Relaxed structures: NiGe2

Shear strain was applied to NiGe2 between [100] and [010]. The strain is the decrease of the right angle between them, in hundredths of a radian. Only the atoms relaxed in the strained cells.

NiGe2 (Cmce), relaxed in r2SCAN (VASP):
{"group": "Cmce", "cell": {"a": 10.834, "b": 5.736, "c": 5.724}, "sites": [["Ge", "8e", 0.25, 0.2445, 0.75], ["Ge", "8f", 0, 0.1551, 0.6569], ["Ni", "8d", 0.1153, 0, 0]]}

NiGe2 (Cmce), relaxed in PBEsol (VASP):
{"group": "Cmce", "cell": {"a": 10.804, "b": 5.719, "c": 5.706}, "sites": [["Ge", "8e", 0.25, 0.2494, 0.75], ["Ge", "8f", 0, 0.1555, 0.6568], ["Ni", "8d", 0.1151, 0, 0]]}

NiGe2 (Cmce), +0.75% shear strain between [100] and [010], relaxed in r2SCAN (VASP):
{"group": "P2_1/c", "cell": {"a": 6.11, "b": 5.724, "c": 5.736, "beta": 117.56}, "sites": [["Ge", "4e", 0.0003, 0.6569, 0.845], ["Ge", "4e", 0.4998, 0.2494, 0.4944], ["Ni", "4e", 0.2306, 0.0003, 0.1153]]}

NiGe2 (Cmce), +0.75% shear strain between [100] and [010], relaxed in PBEsol (VASP):
{"group": "P2_1/c", "cell": {"a": 6.093, "b": 5.706, "c": 5.719, "beta": 117.56}, "sites": [["Ge", "4e", 0, 0.1568, 0.6555], ["Ge", "4e", 0.4999, 0.2494, 0.4993], ["Ni", "4e", 0.2302, 0.0002, 0.1151]]}

NiGe2 (Cmce), +1.5% shear strain between [100] and [010], relaxed in r2SCAN (VASP):
{"group": "P2_1/c", "cell": {"a": 6.091, "b": 5.724, "c": 5.736, "beta": 117.22}, "sites": [["Ge", "4e", 0.0005, 0.6569, 0.8452], ["Ge", "4e", 0.4997, 0.2488, 0.4943], ["Ni", "4e", 0.2306, 0.0007, 0.1152]]}

NiGe2 (Cmce), +1.5% shear strain between [100] and [010], relaxed in PBEsol (VASP):
{"group": "P2_1/c", "cell": {"a": 6.074, "b": 5.706, "c": 5.719, "beta": 117.22}, "sites": [["Ge", "4e", 0.0001, 0.1568, 0.6555], ["Ge", "4e", 0.4999, 0.2489, 0.4992], ["Ni", "4e", 0.2302, 0.0003, 0.1151]]}

NiGe2 (Cmce), +2.25% shear strain between [100] and [010], relaxed in r2SCAN (VASP):
{"group": "P2_1/c", "cell": {"a": 6.073, "b": 5.724, "c": 5.736, "beta": 116.89}, "sites": [["Ge", "4e", 0.0008, 0.657, 0.8454], ["Ge", "4e", 0.4996, 0.2482, 0.4941], ["Ni", "4e", 0.2306, 0.001, 0.1152]]}

NiGe2 (Cmce), +2.25% shear strain between [100] and [010], relaxed in PBEsol (VASP):
{"group": "P2_1/c", "cell": {"a": 6.055, "b": 5.706, "c": 5.719, "beta": 116.88}, "sites": [["Ge", "4e", 0.0001, 0.1568, 0.6555], ["Ge", "4e", 0.4998, 0.2483, 0.4991], ["Ni", "4e", 0.2302, 0.0005, 0.115]]}
